Monoclinic Ir3NiGeSi3 from first principles

Ir3NiGeSi3 was built from Pt3NiGeSi3 (Pm; itself made from PtSi by substitution) by replacing Pt by Ir.

The geometry is from r2SCAN (VASP, 500 eV cutoff) under symmetry constraints. Values from the machine-learned potential SevenNet-l3i5 follow a separate relaxation.

Computing times, on virtual CPUs of a shared Intel Xeon server
Method | k-points | One run
r2SCAN (VASP) | 6×10×6 | not given
r2SCAN (GPAW) | 6×10×6 | 4.6 min on 8 CPUs
revTPSS (VASP) | 6×10×6 | not given
SevenNet-l3i5 | n/a | under 1 s on 1 CPU
One run is the wall time to compute the 8-atom cell from scratch, at fixed geometry with those k-points, plus any analysis of its bands, orbitals and charges, which differs between methods.

The properties listed below are for a state with no moment on Ni. The density of states is a broadened average over interpolated bands, and can be 20% or more from the value at the Fermi level itself.

Method | Formation energy (eV/atom) | Volume per atom (Å³) | Bulk modulus (GPa) | Density of states at E_F (states/eV per atom)
r2SCAN | −0.594 | 14.14 | n/a | 0.24
SevenNet-l3i5 | −0.567 | 14.30 | 163 | n/a

It has no band gap in r2SCAN, and the states at the Fermi level are mainly Ir d.

At 0 K, SevenNet-l3i5 finds no imaginary vibration in a supercell of 16 atoms.

data_Ir3NiGeSi3
_symmetry_space_group_name_H-M 'Pm'
_symmetry_Int_Tables_number 6
_cell_length_a 5.422
_cell_length_b 3.398
_cell_length_c 6.141
_cell_angle_alpha 90
_cell_angle_beta 90.23
_cell_angle_gamma 90
loop_
_atom_site_label
_atom_site_fract_x
_atom_site_fract_y
_atom_site_fract_z
Si1 0.6818 0 0.9226
Si2 0.3147 0.5 0.07
Si3 0.8155 0.5 0.4305
Ni1 0.5015 0.5 0.7098
Ge1 0.1879 0 0.5744
Ir1 0.5071 0 0.2931
Ir2 0.0016 0 0.1974
Ir3 0.9899 0.5 0.8022